Relaxed structures: CuSn3

The crystal structure of CuSn3 was changed from P63/mmc to C2/m or Pm-3m. The composition was held, and the atoms and the lattice relaxed within each structure's symmetry.

CuSn3 (C2/m), unstable to distortion according to a learned potential, relaxed in PBEsol (GPAW):
{"group": "C2/m", "cell": {"a": 6.749, "b": 3.247, "c": 8.336, "beta": 98.32}, "sites": [["Cu", "2c", 0, 0, 0.5], ["Sn", "2b", 0, 0.5, 0], ["Sn", "4i", 0.2285, 0.5, 0.7055]]}

CuSn3 (Pm-3m), unstable to distortion according to a learned potential, relaxed in PBEsol (GPAW):
{"group": "Pm-3m", "cell": {"a": 4.485}, "sites": [["Cu", "1a", 0, 0, 0], ["Sn", "3c", 0, 0.5, 0.5]]}
